Relaxed structures: TiW2Al6

In TiW2Al6 at 6 GPa, every Ti atom was replaced by Nb or Mo. Each began in the structure of TiW2Al6, and the atoms and the lattice relaxed at 6 GPa within its symmetry.

TiW2Al6 (C222), at 6 GPa, relaxed in TM (VASP):
{"group": "C222", "cell": {"a": 4.795, "b": 8.298, "c": 6.728}, "sites": [["Al", "4g", 0, 0.1711, 0], ["Al", "8l", 0.2481, 0.4137, 0.3389], ["Ti", "2b", 0, 0.5, 0], ["W", "4k", 0.25, 0.25, 0.6744]]}

NbW2Al6 (C222), at 6 GPa, relaxed in r2SCAN (VASP):
{"group": "C222", "cell": {"a": 4.82, "b": 8.347, "c": 6.753}, "sites": [["Al", "4g", 0, 0.1684, 0], ["Al", "8l", 0.249, 0.4131, 0.3395], ["Nb", "2b", 0, 0.5, 0], ["W", "4k", 0.25, 0.25, 0.6731]]}

NbW2Al6 (C222), at 6 GPa, relaxed in PBEsol (VASP):
{"group": "C222", "cell": {"a": 4.805, "b": 8.329, "c": 6.751}, "sites": [["Al", "4g", 0, 0.1691, 0], ["Al", "8l", 0.2481, 0.4132, 0.3391], ["Nb", "2b", 0, 0.5, 0], ["W", "4k", 0.25, 0.25, 0.6726]]}

NbW2Al6 (C222), at 6 GPa, relaxed in TM (VASP):
{"group": "C222", "cell": {"a": 4.802, "b": 8.324, "c": 6.746}, "sites": [["Al", "4g", 0, 0.1684, 0], ["Al", "8l", 0.2492, 0.4135, 0.3391], ["Nb", "2b", 0, 0.5, 0], ["W", "4k", 0.25, 0.25, 0.6724]]}

MoW2Al6 (C222), at 6 GPa, relaxed in r2SCAN (VASP):
{"group": "C222", "cell": {"a": 4.753, "b": 8.283, "c": 6.708}, "sites": [["Al", "4g", 0, 0.1703, 0], ["Al", "8l", 0.2474, 0.4171, 0.3313], ["Mo", "2b", 0, 0.5, 0], ["W", "4k", 0.25, 0.25, 0.662]]}

MoW2Al6 (C222), at 6 GPa, relaxed in PBEsol (VASP):
{"group": "C222", "cell": {"a": 4.744, "b": 8.267, "c": 6.704}, "sites": [["Al", "4g", 0, 0.1704, 0], ["Al", "8l", 0.2468, 0.4169, 0.3312], ["Mo", "2b", 0, 0.5, 0], ["W", "4k", 0.25, 0.25, 0.6623]]}

MoW2Al6 (C222), at 6 GPa, relaxed in TM (VASP):
{"group": "C222", "cell": {"a": 4.74, "b": 8.261, "c": 6.699}, "sites": [["Al", "4g", 0, 0.1699, 0], ["Al", "8l", 0.2478, 0.4172, 0.3315], ["Mo", "2b", 0, 0.5, 0], ["W", "4k", 0.25, 0.25, 0.6624]]}
